Relaxed structures: GeSi3O8

In GeSi3O8, every Si atom was replaced by Ti, Sn or Hf. Each began in the structure of GeSi3O8, and the atoms and the lattice relaxed within its symmetry.

GeSn3O8 (P-4m2), relaxed in PBEsol:
{"group": "P-4m2", "cell": {"a": 3.946, "c": 9.993}, "sites": [["Ge", "1d", 0, 0, 0.5], ["O", "2e", 0, 0, 0.3142], ["O", "2f", 0.5, 0.5, 0.2092], ["O", "2g", 0, 0.5, 0.0522], ["O", "2g", 0, 0.5, 0.4686], ["Sn", "1b", 0.5, 0.5, 0], ["Sn", "2g", 0, 0.5, 0.2623]]}

GeHf3O8 (C2), relaxed in PBEsol:
{"group": "C2", "cell": {"a": 8.702, "b": 8.702, "c": 8.707, "beta": 90.0}, "sites": [["Ge", "2b", 0, 0.7493, 0.5], ["Hf", "2a", 0, 0.2507, 0], ["Hf", "4c", 0.2493, 0, 0.2675], ["O", "4c", 0.1172, 0.8667, 0.3873], ["O", "4c", 0.1177, 0.6318, 0.6121], ["O", "4c", 0.1248, 0.1248, 0.1338], ["O", "4c", 0.1271, 0.3767, 0.8684]]}
